Relaxed structures: Mg4As2BrCl

In Mg4As2BrCl, every As atom was replaced by Sb or Bi. Each began in the structure of Mg4As2BrCl, and the atoms and the lattice relaxed within its symmetry.

Mg4Sb2BrCl (P2/m), relaxed in PBE (Quantum ESPRESSO) (doubtful: the cells may differ in a second way, such as a distortion that only some of them made, so their differences needn't come from the stated change):
{"group": "P2/m", "cell": {"a": 7.774, "b": 4.492, "c": 7.799, "beta": 109.31}, "sites": [["Br", "1g", 0.5, 0, 0.5], ["Cl", "1f", 0, 0.5, 0.5], ["Mg", "2m", 0.3855, 0, 0.1599], ["Mg", "2n", 0.1073, 0.5, 0.8243], ["Sb", "1a", 0, 0, 0], ["Sb", "1e", 0.5, 0.5, 0]]}

Mg4Sb2BrCl (P2/m), held on the lattice of Mg4As2BrCl, relaxed in PBE (Quantum ESPRESSO):
{"group": "P2/m", "cell": {"a": 6.856, "b": 4.038, "c": 6.968, "beta": 109.44}, "sites": [["Br", "1g", 0.5, 0, 0.5], ["Cl", "1e", 0.5, 0.5, 0], ["Mg", "2m", 0.2236, 0, 0.7418], ["Mg", "2n", 0.2227, 0.5, 0.2363], ["Sb", "1a", 0, 0, 0], ["Sb", "1f", 0, 0.5, 0.5]]}
